Monoclinic La3Al4Ge2 from first principles

The starting structure is a calculated one from the Alexandria database (agm005597597).

Method
The geometry is from PBEsol (our DFT code, 420 eV cutoff) under symmetry constraints. Single-point runs followed with the hybrid HSE06 (our DFT code) and the hybrid HISS+SOC (our DFT code).

Computing times, on virtual CPUs of a shared AMD EPYC server
Method | k-points | One run
PBEsol (our DFT code) | 8×8×4 | 64 s on 1 CPU
v2-sregTM (VASP) | 8×8×4 | not given
r2SCAN (VASP) | 8×8×4 | not given
HSE06 (our DFT code) | 8×8×4 | 89 s on 6 CPUs
HISS+SOC (our DFT code) | 8×8×4 | 6.3 min on 16 CPUs
One run is the wall time to compute the 9-atom cell from scratch, at fixed geometry with those k-points, plus any analysis of its bands, orbitals and charges, which differs between methods.

HSE06 tends to make a metal's bands too wide and its moments too large, so a GGA is often nearer to measurement. HISS+SOC tends to make a metal's bands too wide and its moments too large, so a GGA is often nearer to measurement. HISS is a doubly range-separated hybrid on PBE, with exact exchange only at middle range. The density of states is a broadened average over interpolated bands, and can be 20% or more from the value at the Fermi level itself.

Structure
The crystal is monoclinic (C2/m). Its primitive cell in POSCAR format:
La3Al4Ge2
1.0
5.7239 -2.1623 -0.0416
5.7239 2.1623 -0.0416
-1.5696 0 8.5215
Al Ge La
4 2 3
Direct
0.0482 0.0482 0.381
0.9518 0.9518 0.619
0.2722 0.2722 0.938
0.7278 0.7278 0.062
0.3875 0.3875 0.7206
0.6125 0.6125 0.2794
0 0 0
0.3313 0.3313 0.3363
0.6687 0.6687 0.6637

Stability
At 0 K, PBEsol finds no imaginary vibration at the zone centre.

Properties
Property | Method and value
Formation energy (eV/atom) | PBEsol gives −0.640
Volume per atom (Å³) | PBEsol gives 23.41
Bulk modulus (GPa) | PBEsol gives 74
Density of states at E_F (states/eV per atom) | PBEsol gives 0.38, HSE06 gives 0.29, HISS+SOC gives 0.27
Shear modulus (GPa) | PBEsol gives 56
Debye temperature from elasticity (K) | PBEsol gives 373

It has no band gap in PBEsol, and the states at the Fermi level are mainly La d and Al p. It has none in HSE06 or HISS+SOC either. PBEsol in the program GPAW has no result, as it didn't converge within the allowed steps. LDA in the program GPAW has no result, as it didn't converge within the allowed steps.